Computed properties of CuCoSnTe4 (Imma)

This crystal was derived from CuCoSnS4 (Imma) by replacing S by Te.

The geometry is from r2SCAN (500 eV cutoff) under symmetry constraints. Values from PBEsol and the machine-learned potential PET-OMat-S follow a separate relaxation.

Computing times, on virtual CPUs of a shared AMD EPYC server
Method | k-points | One run
r2SCAN | 6×6×6 | 1.8 min on 2 CPUs
PBEsol | 6×6×6 | 68 s on 2 CPUs
r2SCAN+rVV10 | 6×6×6 | 2 min on 6 CPUs
PET-OMat-S | n/a | under 1 s on 1 CPU
PBEsol+DMFT (w2dynamics) | 6×6×6 | not given
One run is the wall time to compute the 14-atom cell from scratch, at fixed geometry with those k-points, plus any analysis of its bands, orbitals and charges, which differs between methods. DMFT's k-points and times are for primitive cells, which can have fewer atoms, and one run covers its bands and all the iterations of its loop.

The properties listed below are for a state with no moment on Co. The density of states is a broadened average over interpolated bands, and can be 20% or more from the value at the Fermi level itself.

Property | Method and value
Formation energy (eV/atom) | r2SCAN gives −0.106, PBEsol gives −0.089, PET-OMat-S gives −0.121
Volume per atom (Å³) | r2SCAN gives 26.15, PBEsol gives 25.23, PET-OMat-S gives 26.51
Bulk modulus (GPa) | r2SCAN gives 61, PBEsol gives 65, PET-OMat-S gives 55
Density of states within 0.4 eV of E_F (states/eV per atom) | r2SCAN gives 0.37, PBEsol gives 0.52
Shear modulus (GPa) | r2SCAN gives 29, PBEsol gives 23, PET-OMat-S gives 23

It has no band gap in r2SCAN, and the states at the Fermi level are mainly Te p and Co d. Dynamical mean-field theory (PBEsol+DMFT in w2dynamics; U = 7.3 eV and J = 0.88 eV on Co d; a static U of 2 eV on Te p) describes the paramagnet at 600 K. Such results depend on U and J, and some true Mott insulators stay metals. The paramagnet is a Fermi liquid. It has a mass enhancement of 1.2 and no large unscreened d moment.

At 0 K, PBEsol finds no imaginary vibration at the zone centre.

The crystal is orthorhombic (Imma). Its primitive cell in fractional coordinates:
a, b, c = 8.038, 8.038, 8.038 Å; α, β, γ = 120.23°, 120.15°, 89.67°
Te 0.7844 0.2537 0.5307
Te 0.2156 0.7463 0.4693
Te 0.2229 0.2537 0.9693
Te 0.7771 0.7463 0.0307
Te 0.2285 0.7194 0.9909
Te 0.7715 0.2806 0.0091
Te 0.2285 0.2376 0.5091
Te 0.7715 0.7624 0.4909
Co 0 0.5 0
Co 0 0 0.5
Cu 0.3777 0.6277 0.75
Cu 0.6223 0.3723 0.25
Sn 0.5 0 0.5
Sn 0 0 0